Relaxed structures: Mg5Zn2O7

The amount of Al in Mg5Zn2O7 was varied, by putting it in place of one Mg atom (site 3 of 3) in cells of 42 and 14 atoms. In each cell the atoms and the lattice relaxed.

Al substituting for Mg (site 3 of 3) in Mg5Zn2O7 (R-3m), 6.67% Al, relaxed in PBEsol (VASP):
{"group": "C2/m", "cell": {"a": 5.204, "b": 9.014, "c": 17.224, "beta": 95.79}, "sites": [["Al", "2d", 0, 0.5, 0.5], ["Mg", "4h", 0, 0.1667, 0.5], ["Mg", "4i", 0.1429, 0.5, 0.9291], ["Mg", "4i", 0.2184, 0, 0.6447], ["Mg", "8j", 0.143, 0.1667, 0.9292], ["Mg", "8j", 0.2131, 0.3351, 0.6447], ["O", "2a", 0, 0, 0], ["O", "4g", 0, 0.3334, 0], ["O", "4i", 0.0701, 0.5, 0.7104], ["O", "4i", 0.1658, 0, 0.4345], ["O", "4i", 0.2143, 0.5, 0.1408], ["O", "8j", 0.0687, 0.1667, 0.7062], ["O", "8j", 0.1343, 0.3438, 0.4345], ["O", "8j", 0.2134, 0.1669, 0.1408], ["Zn", "4i", 0.0707, 0, 0.2131], ["Zn", "8j", 0.0716, 0.333, 0.2131]]}

Al substituting for Mg (site 3 of 3) in Mg5Zn2O7 (R-3m), 20% Al, relaxed in PBEsol (VASP):
14
Lattice="3.0409 0 0 -1.5204 -2.6335 0 0 1.7557 -18.2444" pbc="T T T"
Mg 0.963 1.45 -17.065
O 2.484 0.572 -15.906
Zn 0.963 -0.306 -14.639
O 0.963 -0.306 -12.62
Mg -0.557 -1.184 -11.938
O -0.557 -1.184 -9.903
Al 2.484 0.572 -9.016
O 0.963 -0.306 -7.979
Mg -0.557 -1.184 -6.368
O 0.963 -2.061 -5.558
Zn 0.963 -2.061 -3.649
O 0.963 -0.306 -2.47
Mg -0.557 -1.184 -1.241
O 0.963 -2.061 -0.061
